Tetragonal CuHg2InSe4 from first principles

CuHg2InSe4 was built from CuHg2AlSe4 (I-4) by replacing Al by In.

Structure relaxed by r2SCAN in our DFT code. Relaxed separately: the hybrid HSE06 (VASP), PBEsol (our DFT code) and the machine-learned potential SevenNet-l3i5.

Computing times, on virtual CPUs of a shared AMD EPYC server
Method | k-points | One run
r2SCAN (our DFT code) | 6×6×6 | 2.1 min on 1 CPU
r2SCAN (VASP) | 6×6×6 | not given
PBEsol (our DFT code) | 6×6×6 | 79 s on 1 CPU
r2SCAN+rVV10 (VASP) | 6×6×6 | not given
TASK (VASP) | 6×6×6 | not given
HSE06 (VASP) | 3×3×3 | not given
SevenNet-l3i5 | n/a | under 1 s on 1 CPU
One run is the wall time to compute the 8-atom cell from scratch, at fixed geometry with those k-points, plus any analysis of its bands, orbitals and charges, which differs between methods. Semilocal runs correct the energies, forces and stresses of HSE06 (VASP) for a coarse k-mesh, and a single run's time leaves them out.

Spin-orbit coupling is left out of the properties listed below, though the crystal holds Hg. The HSE06 k-mesh is coarse, which can put its gap about 0.1 eV off.

The crystal is tetragonal, I-4 (No. 82), with a = 6.019 Å, c = 11.899 Å. Its sites are In 2c (0, 1/2, 1/4); Cu 2a (0, 0, 0); Se 8g (0.225, 0.235, 0.1176); Hg 2b (0, 0, 1/2), 2d (1/2, 0, 1/4). In has 4 Se at 2.62 Å; Cu has 4 Se at 2.41 Å; Hg has 4 Se at 2.69 Å.

At 0 K, r2SCAN finds no imaginary vibration at the zone centre.

Property | Method and value
Band gap (eV) | r2SCAN gives 0.00, HSE06 gives 0.30, PBEsol gives 0.00
Formation energy (eV/atom) | r2SCAN gives −0.413, HSE06 gives −0.453, PBEsol gives −0.312, SevenNet-l3i5 gives −0.336
Volume per atom (Å³) | r2SCAN gives 26.94, HSE06 gives 27.16, PBEsol gives 26.34, SevenNet-l3i5 gives 28.01
Bulk modulus (GPa) | PBEsol gives 57, SevenNet-l3i5 gives 48
Harmonic-mean electron mass (m_e) | HSE06 gives 0.031
Harmonic-mean hole mass (m_e) | HSE06 gives 0.09
Shear modulus (GPa) | PBEsol gives 18, SevenNet-l3i5 gives 16
Debye temperature from elasticity (K) | PBEsol gives 181, SevenNet-l3i5 gives 171
Highest TO phonon at Γ (cm⁻¹) | r2SCAN gives 209, PBEsol gives 209, SevenNet-l3i5 gives 196

It has no band gap in r2SCAN. The hybrid ωB97X in the program VASP has no result, as it failed a test of convergence.